Tetragonal K2BaIrO4 from first principles

The starting structure is a calculated one from the Alexandria database (agm004764784).

VASP relaxed the cell in HSE06, with PBE PAW potentials (O, K_sv, Ba_sv_GW, Ir), a 520 eV cutoff, Gaussian smearing of 0.02 eV, 25% exact exchange screened at 0.2 1/Å, and energies, forces and stresses corrected to twice the k-points along each axis by r2SCAN's change. A copy was also relaxed with r2SCAN (VASP).

Computing times, on virtual CPUs of a shared Intel Xeon server
Method | k-points | One run
HSE06 (VASP) | 2×2×2 | 20 min on 16 CPUs
r2SCAN (VASP) | 4×4×4 | 5.6 min on 8 CPUs
SCAN (VASP) | 4×4×4 | 39 min on 4 CPUs
M06-SX (VASP) | 2×2×2 | 13 min on 16 CPUs
One run is the wall time to compute the 16-atom cell from scratch, at fixed geometry with those k-points, plus any analysis of its bands, orbitals and charges, which differs between methods. Semilocal runs correct the energies, forces and stresses of HSE06 (VASP) for a coarse k-mesh, and a single run's time leaves them out.

Spin-orbit coupling is left out of the properties listed below, though the crystal holds Ir. The HSE06 k-mesh is coarse, which can put its gap about 0.1 eV off. Bulk K2BaIrO4 was computed with one antiparallel order, which can lower its symmetry. At its relaxed geometry under PBEsol, the parallel order ends about 20 meV per magnetic atom higher, and no other order was tried. That test may not hold for HSE06, which finds much larger moments.

The crystal is tetragonal (I-4m2). Its 16-atom cell in fractional coordinates:
a, b, c = 6.327, 6.327, 7.105 Å; α, β, γ = 90°, 90°, 90°
O 0.2873 0.7873 0.25
O 0.7127 0.7873 0.25
O 0.7127 0.2127 0.25
O 0.2873 0.2127 0.25
O 0.7873 0.2873 0.75
O 0.2127 0.2873 0.75
O 0.2127 0.7127 0.75
O 0.7873 0.7127 0.75
K 0 0 0
K 0 0.5 0.25
K 0.5 0.5 0.5
K 0.5 0 0.75
Ba 0 0 0.5
Ba 0.5 0.5 0
Ir 0.5 0 0.25
Ir 0 0.5 0.75

Band gap (eV): HSE06 gives 2.34, r2SCAN gives 1.02
Formation energy (eV/atom): HSE06 gives −1.601, r2SCAN gives −1.781
Volume per atom (Å³): HSE06 gives 17.77, r2SCAN gives 17.60

In HSE06 the valence edge is mainly Ir d and O p; the conduction edge is mainly Ir d and O p. LDA in the program VASP disagrees on the band gap, giving 0.12 eV. Local-orbital optB88-vdW in the program SIESTA disagrees on the band gap, giving 0.33 eV.

At 0 K, the machine-learned potential MACE-MPA-0 finds no imaginary vibration in a supercell of 64 atoms.